Trigonal Co2Sb3 from first principles

The starting structure is a calculated one from the Open Quantum Materials Database.

Our DFT code relaxed the cell in r2SCAN, with our DFT code's soft PAW datasets, plane waves to 500 eV, Gaussian smearing of 0.1 eV. That geometry also served for the hybrid HSE06 (our DFT code). A copy was also relaxed with PBEsol (our DFT code).

Computing times, on virtual CPUs of a shared AMD EPYC server
Method | k-points | One run
r2SCAN (our DFT code) | 6×6×6 | 73 s on 1 CPU
r2SCAN (VASP) | 6×6×6 | not given
PBEsol (our DFT code) | 6×6×6 | 46 s on 1 CPU
r2SCAN (our DFT code, second run) | 6×6×6 | 45 s on 1 CPU
HSE06 (our DFT code) | 6×6×6 | 2.3 min on 8 CPUs
HISS (our DFT code) | 6×6×6 | 2.4 min on 8 CPUs
PBEsol+DMFT (w2dynamics) | 6×6×6 | not given
One run is the wall time to compute the 10-atom cell from scratch, at fixed geometry with those k-points, plus any analysis of its bands, orbitals and charges, which differs between methods. DMFT's k-points and times are for primitive cells, which can have fewer atoms, and one run covers its bands and all the iterations of its loop.

The properties listed below are for a state with no moment on Co. HSE06 tends to make a metal's bands too wide and its moments too large, so a GGA is often nearer to measurement. The density of states is a broadened average over interpolated bands, and can be 20% or more from the value at the Fermi level itself.

The crystal is trigonal (R-3c). Its primitive cell in POSCAR format:
Co2Sb3
1.0
3.242 1.8718 5.2403
-3.242 1.8718 5.2403
0 -3.7435 5.2403
Co Sb
4 6
Direct
0.166 0.166 0.166
0.834 0.834 0.834
0.334 0.334 0.334
0.666 0.666 0.666
0.5891 0.9109 0.25
0.4109 0.0891 0.75
0.25 0.5891 0.9109
0.75 0.4109 0.0891
0.9109 0.25 0.5891
0.0891 0.75 0.4109

Property | Method and value
Formation energy (eV/atom) | r2SCAN gives −0.022, PBEsol gives −0.170
Volume per atom (Å³) | r2SCAN gives 19.08, PBEsol gives 18.66
Bulk modulus (GPa) | PBEsol gives 120
Density of states at E_F (states/eV per atom) | r2SCAN gives 0.79, HSE06 gives 0.49, PBEsol gives 0.80
Shear modulus (GPa) | PBEsol gives 52
Debye temperature from elasticity (K) | PBEsol gives 310

It has no band gap in r2SCAN, and the states at the Fermi level are mainly Co d. It has none in HSE06 or HISS either. Dynamical mean-field theory (PBEsol+DMFT in w2dynamics; U = 7.3 eV and J = 0.88 eV on Co d; a static U of 2 eV on Sb p) describes the paramagnet at 600 K. Such results depend on U and J, and some true Mott insulators stay metals. The paramagnet is a Fermi liquid. It has a mass enhancement of 1.3 and no large unscreened d moment.

At 0 K, PBEsol finds no imaginary vibration at the zone centre.